Mg2IrCu (P4/mmm)

Mg2IrCu was derived from Mg2RhCu (P4/mmm) by replacing Rh by Ir.

Our DFT code relaxed the cell in r2SCAN, with our DFT code's soft PAW datasets, plane waves to 500 eV, Gaussian smearing of 0.1 eV. A copy was also relaxed with the hybrid HSE06 (our DFT code), PBEsol (our DFT code) and the machine-learned potential MACE-MPA-0.

Computing times, on virtual CPUs of a shared AMD EPYC server
Method | k-points | One run
r2SCAN (our DFT code) | 9×9×13 | 26 s on 1 CPU
r2SCAN (VASP) | 9×9×13 | not given
PBEsol (our DFT code) | 9×9×13 | 20 s on 1 CPU
r2SCAN (our DFT code, second run) | 9×9×13 | 15 s on 1 CPU
HSE06 (our DFT code) | 7×7×11 | 21 s on 4 CPUs
HSE03 (our DFT code) | 7×7×11 | 22 s on 4 CPUs
MACE-MPA-0 | n/a | under 1 s on 1 CPU
One run is the wall time to compute the 4-atom cell from scratch, at fixed geometry with those k-points, plus any analysis of its bands, orbitals and charges, which differs between methods.

The Fermi velocity is from interpolated bands, which at times puts it 10 to 20% too low. HSE06 tends to make a metal's bands too wide and its moments too large, so a GGA is often nearer to measurement. The density of states is a broadened average over interpolated bands, and can be 20% or more from the value at the Fermi level itself.

Property | r2SCAN | HSE06 | PBEsol | MACE-MPA-0
Formation energy (eV/atom) | −0.257 | −0.303 | −0.191 | −0.242
Volume per atom (Å³) | 14.82 | 14.96 | 14.73 | 15.27
Bulk modulus (GPa) | 116 | n/a | n/a | 106
Density of states at E_F (states/eV per atom) | 0.30 | 0.25 | 0.32 | n/a
Shear modulus (GPa) | 37 | n/a | n/a | 35
Debye temperature from elasticity (K) | 282 | n/a | n/a | 279
Highest phonon at Γ (cm⁻¹) | n/a | 329 | 338 | 297
Mean Fermi velocity (10⁵ m/s) | 7.6 | 8.9 | 7.2 | n/a

It has no band gap in r2SCAN. It has none in HSE06 or HSE03 either.

At 0 K, PBEsol finds almost no stiffness against one strain, though N12 in the program VASP finds no imaginary vibration at the zone centre.

Tetragonal, P4/mmm (No. 123), with a = 4.345 Å, c = 3.140 Å
Mg 2e (0, 1/2, 1/2)
Cu 1c (1/2, 1/2, 0)
Ir 1a (0, 0, 0)